Relaxed structures: Mg2Ge

In Mg2Ge, every Ge atom was replaced by Si, Ga or In. Each began in the structure of Mg2Ge, and the atoms and the lattice relaxed within its symmetry.

Mg2Ge (P-62m), relaxed in r2SCAN (our DFT code):
{"group": "P-62m", "cell": {"a": 7.097, "c": 4.1}, "sites": [["Ge", "1a", 0, 0, 0], ["Ge", "2d", "1/3", "2/3", 0.5], ["Mg", "3f", 0, 0.594, 0], ["Mg", "3g", 0, 0.257, 0.5]]}

Mg2Ge (P-62m), relaxed in vdW-DF2 (VASP):
{"group": "P-62m", "cell": {"a": 7.275, "c": 4.179}, "sites": [["Ge", "1a", 0, 0, 0], ["Ge", "2d", "1/3", "2/3", 0.5], ["Mg", "3f", 0, 0.5993, 0], ["Mg", "3g", 0, 0.2599, 0.5]]}

Mg2Si (P-62m), relaxed in vdW-DF2 (VASP):
{"group": "P-62m", "cell": {"a": 7.139, "c": 4.125}, "sites": [["Mg", "3f", 0, 0.599, 0], ["Mg", "3g", 0, 0.2592, 0.5], ["Si", "1a", 0, 0, 0], ["Si", "2d", "1/3", "2/3", 0.5]]}

Mg2Ga (P-62m), relaxed in vdW-DF2 (VASP):
{"group": "P-62m", "cell": {"a": 7.874, "c": 3.565}, "sites": [["Ga", "1a", 0, 0, 0], ["Ga", "2d", "1/3", "2/3", 0.5], ["Mg", "3f", 0, 0.6181, 0], ["Mg", "3g", 0, 0.2798, 0.5]]}

Mg2In (P-62m), relaxed in vdW-DF2 (VASP):
{"group": "P-62m", "cell": {"a": 8.334, "c": 3.723}, "sites": [["In", "1a", 0, 0, 0], ["In", "2d", "1/3", "2/3", 0.5], ["Mg", "3f", 0, 0.6268, 0], ["Mg", "3g", 0, 0.2869, 0.5]]}

Mg2In (P-62m), held on the lattice of Mg2Ge, relaxed in r2SCAN (our DFT code):
{"group": "P-62m", "cell": {"a": 7.097, "c": 4.101}, "sites": [["In", "1a", 0, 0, 0], ["In", "2d", "1/3", "2/3", 0.5], ["Mg", "3f", 0, 0.5902, 0], ["Mg", "3g", 0, 0.2502, 0.5]]}

Mg2In (P-62m), held on the lattice of Mg2Ge, relaxed in PBEsol (our DFT code):
{"group": "P-62m", "cell": {"a": 7.12, "c": 4.067}, "sites": [["In", "1a", 0, 0, 0], ["In", "2d", "1/3", "2/3", 0.5], ["Mg", "3f", 0, 0.5925, 0], ["Mg", "3g", 0, 0.2523, 0.5]]}

Mg2In (P-62m), held on the lattice of Mg2Ge, relaxed in vdW-DF2 (VASP):
{"group": "P-62m", "cell": {"a": 7.276, "c": 4.179}, "sites": [["In", "1a", 0, 0, 0], ["In", "2d", "1/3", "2/3", 0.5], ["Mg", "3f", 0, 0.5948, 0], ["Mg", "3g", 0, 0.2525, 0.5]]}
